Relaxed structures: ZnCd3Se4

One point defect at a time was put into ZnCd3Se4: Cd-on-Zn antisite; Zn-on-Cd antisite; Se vacancy. The perfect cell has 32 atoms. Its lattice was held, and the atoms relaxed.

A neutral Cd-on-Zn antisite in ZnCd3Se4 (P-43m), 32-atom cell, relaxed in r2SCAN (VASP):
{"group": "I-43m", "cell": {"a": 12.036}, "sites": [["Cd", "2a", 0, 0, 0], ["Cd", "24g", 0.0005, 0.2528, 0.7472], ["Se", "8c", 0.1268, 0.1268, 0.1268], ["Se", "24g", 0.1175, 0.1175, 0.6194], ["Zn", "6b", 0, 0, 0.5]]}

A neutral Cd-on-Zn antisite in ZnCd3Se4 (P-43m), 32-atom cell, relaxed in PBEsol (VASP):
{"group": "I-43m", "cell": {"a": 11.95}, "sites": [["Cd", "2a", 0, 0, 0], ["Cd", "24g", 0.0004, 0.2527, 0.7473], ["Se", "8c", 0.1267, 0.1267, 0.1267], ["Se", "24g", 0.1177, 0.1177, 0.6196], ["Zn", "6b", 0, 0, 0.5]]}

A neutral Zn-on-Cd antisite in ZnCd3Se4 (P-43m), 32-atom cell, relaxed in r2SCAN (VASP):
{"group": "I-42m", "cell": {"a": 12.036, "c": 12.036}, "sites": [["Cd", "2b", 0, 0, 0.5], ["Cd", "4c", 0, 0.5, 0], ["Cd", "16j", 0.0002, 0.2469, 0.7519], ["Se", "8i", 0.1234, 0.1234, 0.8887], ["Se", "8i", 0.133, 0.133, 0.3826], ["Se", "16j", 0.1307, 0.3681, 0.6203], ["Zn", "2a", 0, 0, 0], ["Zn", "8i", 0.247, 0.247, 0.002]]}

A neutral Zn-on-Cd antisite in ZnCd3Se4 (P-43m), 32-atom cell, relaxed in PBEsol (VASP):
{"group": "I-42m", "cell": {"a": 11.95, "c": 11.95}, "sites": [["Cd", "2b", 0, 0, 0.5], ["Cd", "4c", 0, 0.5, 0], ["Cd", "16j", 0.0002, 0.2473, 0.7518], ["Se", "8i", 0.1233, 0.1233, 0.888], ["Se", "8i", 0.1327, 0.1327, 0.3822], ["Se", "16j", 0.1306, 0.3682, 0.6202], ["Zn", "2a", 0, 0, 0], ["Zn", "8i", 0.247, 0.247, 0.0007]]}

A neutral Se vacancy in ZnCd3Se4 (P-43m), 32-atom cell, relaxed in r2SCAN (VASP):
{"group": "R3m", "cell": {"a": 17.021, "c": 10.423}, "sites": [["Cd", "9b", 0.0613, 0.1225, 0.6669], ["Cd", "9b", 0.1686, 0.0843, 0.3355], ["Cd", "18c", 0.0792, 0.4113, 0.6595], ["Se", "9b", 0.0028, 0.5014, 0.7625], ["Se", "9b", 0.0873, 0.1747, 0.4147], ["Se", "9b", 0.1623, 0.0811, 0.0781], ["Se", "18c", 0.0959, 0.4246, 0.4055], ["Zn", "3a", 0, 0, 0.0609], ["Zn", "9b", 0.1677, 0.3354, 0.3377]]}

A neutral Se vacancy in ZnCd3Se4 (P-43m), 32-atom cell, relaxed in PBEsol (VASP):
{"group": "R3m", "cell": {"a": 16.9, "c": 10.349}, "sites": [["Cd", "9b", 0.0609, 0.1219, 0.6671], ["Cd", "9b", 0.1685, 0.0842, 0.3355], ["Cd", "18c", 0.0792, 0.4112, 0.6594], ["Se", "9b", 0.0029, 0.5014, 0.7625], ["Se", "9b", 0.0872, 0.1744, 0.4155], ["Se", "9b", 0.1631, 0.0815, 0.0784], ["Se", "18c", 0.0961, 0.4252, 0.4053], ["Zn", "3a", 0, 0, 0.0591], ["Zn", "9b", 0.1676, 0.3353, 0.3379]]}
